Crystal record: Cs4PBr (R-3m)

The starting structure is that of Cs2Se (Fm-3m), with Se replaced by equal parts of P and Br in one ordered arrangement.

Method
Our DFT code relaxed the cell in PBE, with our DFT code's soft PAW datasets, plane waves to 420 eV, Gaussian smearing of 0.1 eV. That geometry also served for r2SCAN (our DFT code). A copy was also relaxed with the machine-learned potential PET-OMat-S.

Computing times, on virtual CPUs of a shared Intel Xeon (Granite Rapids) server
Method | k-points | One run
PBE (our DFT code) | 6×6×6 | 86 s on 1 CPU
r2SCAN (our DFT code) | 6×6×6 | 34 s on 1 CPU
PET-OMat-S | n/a | under 1 s on 1 CPU
One run is the wall time to compute the 6-atom cell from scratch, at fixed geometry with those k-points, plus any analysis of its bands, orbitals and charges, which differs between methods.

The density of states is a broadened average over interpolated bands, and can be 20% or more from the value at the Fermi level itself. The orbitals' densities at the program's own Fermi level add up to more than the PBE density of states. Two such values in three are over 10% too low, and some by half. The formation energy's elemental references include the Br2 molecule and orthorhombic P.

Structure
The crystal is trigonal, R-3m (No. 166, hexagonal axes), with a = 6.240 Å, c = 29.005 Å. Its sites are P 3b (0, 0, 1/2); Br 3a (0, 0, 0); Cs 6c (0, 0, 0.3846), 6c (0, 0, 0.1371).

Properties
Property | Method and value
Band gap (eV) | PBE gives 0.00, r2SCAN gives 0.11
Formation energy (eV/atom) | PBE gives −0.733, PET-OMat-S gives −0.742
Volume per atom (Å³) | PBE gives 54.33, PET-OMat-S gives 54.44
Bulk modulus (GPa) | PBE gives 7, PET-OMat-S gives 7
Density of states at E_F (states/eV per atom) | PBE gives 0.14
Shear modulus (GPa) | PBE gives 3, PET-OMat-S gives 4
Highest phonon at Γ (cm⁻¹) | PBE gives 169, PET-OMat-S gives 173

It has no band gap in PBE, and the states at the Fermi level are mainly P p. Local-orbital PBE in the program SIESTA disagrees on the formation energy, giving −0.928 eV/atom.

Stability
At 0 K, PBE finds no imaginary vibration at the zone centre.